Crystal record: B2NP (C2/m)

The starting structure is that of BN (P6_3/mmc), with 1/2 of the N replaced by P in one ordered arrangement.

rVV10: plane-wave DFT, gave the structure
r2SCAN: meta-GGA DFT, at the rVV10 geometry

Computing times, on virtual CPUs of a shared Intel Xeon (Granite Rapids) server
Method | k-points | One run
rVV10 | 13×8×13 | 3.9 min on 1 CPU
r2SCAN | 13×8×13 | 3.7 min on 1 CPU
One run is the wall time to compute the 8-atom cell from scratch, at fixed geometry with those k-points, plus any analysis of its bands, orbitals and charges, which differs between methods.

A machine-learned potential finds that this structure, once disturbed, distorts and gains at least 145 meV per atom. The formation energy's elemental references include orthorhombic P. In rVV10, the conduction edge lies off the points of symmetry and was only roughly located, which at times puts the electron mass 10% or more off. In rVV10, the valence edge lies off the points of symmetry and was only roughly located, which at times puts the hole mass 10% or more off. The geometry comes from the rVV10 functional, which tends to make lattice constants too large, by up to about 3%.

Property | Method and value
Band gap (eV) | rVV10 gives 0.71, r2SCAN gives 0.97
Formation energy (eV/atom) | rVV10 gives −0.294
Volume per atom (Å³) | rVV10 gives 12.73
Bulk modulus (GPa) | rVV10 gives 90
Harmonic-mean electron mass (m_e) | rVV10 gives 0.283, r2SCAN gives 0.304
Harmonic-mean hole mass (m_e) | rVV10 gives 0.60, r2SCAN gives 0.61
Shear modulus (GPa) | rVV10 gives 58
Highest TO phonon at Γ (cm⁻¹) | rVV10 gives 1216

In rVV10 the gap is indirect; the valence edge is mainly P p; the conduction edge is mainly B p. The tight-binding model GFN1-xTB has no result, as it relaxes the crystal to another structure.

At 0 K, rVV10 finds no imaginary vibration at the zone centre.

The crystal is monoclinic (C2/m). Its primitive cell in extended XYZ format, in Å:
8
Lattice="0 2.8419 0 -1.6202 0 4.7912 7.6173 -1.4209 -0.4135" pbc="T T T"
B 5.04 0 1.662
B 1.629 0 0.717
B 4.368 1.421 3.661
B 0.957 1.421 2.715
N 1.173 0 2.103
N 4.824 1.421 2.274
P 0.329 1.421 4.478
P 5.668 0 -0.1